Relaxed structures: InGaNSb

Films of InGaNSb with (11-20) faces were cut to different thicknesses. Each has the bulk's composition, and bare surfaces. Indices refer to the conventional cell of the ordered crystal (P3m1). The in-plane lattice was held at the bulk's, and all atoms relaxed.

InGaNSb (P3m1), relaxed in PBE (SIESTA):
{"group": "P3m1", "cell": {"a": 3.975, "c": 6.721}, "sites": [["Ga", "1b", "1/3", "2/3", 0.9323], ["In", "1a", 0, 0, 0.5579], ["N", "1b", "1/3", "2/3", 0.6385], ["Sb", "1a", 0, 0, 0.1212]]}

The (11-20) surface of InGaNSb (P3m1), 3.9 Å film, relaxed in PBE (SIESTA):
8
Lattice="6.7213 0 0 0 6.885 0 0 0 14.9345" pbc="T T F"
Sb 5.879 3.151 5.819
In 3.329 3.155 7.034
Ga 0.342 1.435 7.473
N 2.212 1.439 7.484
Ga 0.342 4.877 7.462
N 2.212 4.881 7.45
In 3.329 6.598 7.9
Sb 5.879 6.594 9.115

The (11-20) surface of InGaNSb (P3m1), 5.8 Å film, relaxed in PBE (SIESTA):
12
Lattice="6.7213 0 0 0 6.885 0 0 0 16.8691" pbc="T T F"
Sb 5.988 3.711 5.936
N 2.273 1.224 6.742
Ga 0.398 1.437 6.685
In 3.309 3.097 6.843
Ga 0.326 4.336 8.435
N 2.351 4.505 8.435
In 2.854 6.769 8.435
Sb 5.82 6.763 8.435
In 3.309 3.097 10.026
N 2.273 1.224 10.127
Ga 0.398 1.437 10.184
Sb 5.988 3.711 10.933

The (11-20) surface of InGaNSb (P3m1), 7.7 Å film, relaxed in PBE (SIESTA):
16
Lattice="6.7213 0 0 0 6.885 0 0 0 18.8036" pbc="T T F"
Sb 5.985 3.61 5.691
Ga 0.404 1.525 6.844
N 2.272 1.345 7.02
In 3.442 3.15 6.984
Ga 0.346 4.418 8.082
N 2.34 4.539 8.353
In 2.876 6.765 8.494
Sb 5.859 6.778 8.524
In 2.876 3.322 10.309
Sb 5.859 3.335 10.279
N 2.34 1.096 10.451
Ga 0.346 0.976 10.721
N 2.272 4.788 11.784
In 3.442 6.593 11.82
Ga 0.404 4.967 11.96
Sb 5.985 0.168 13.112
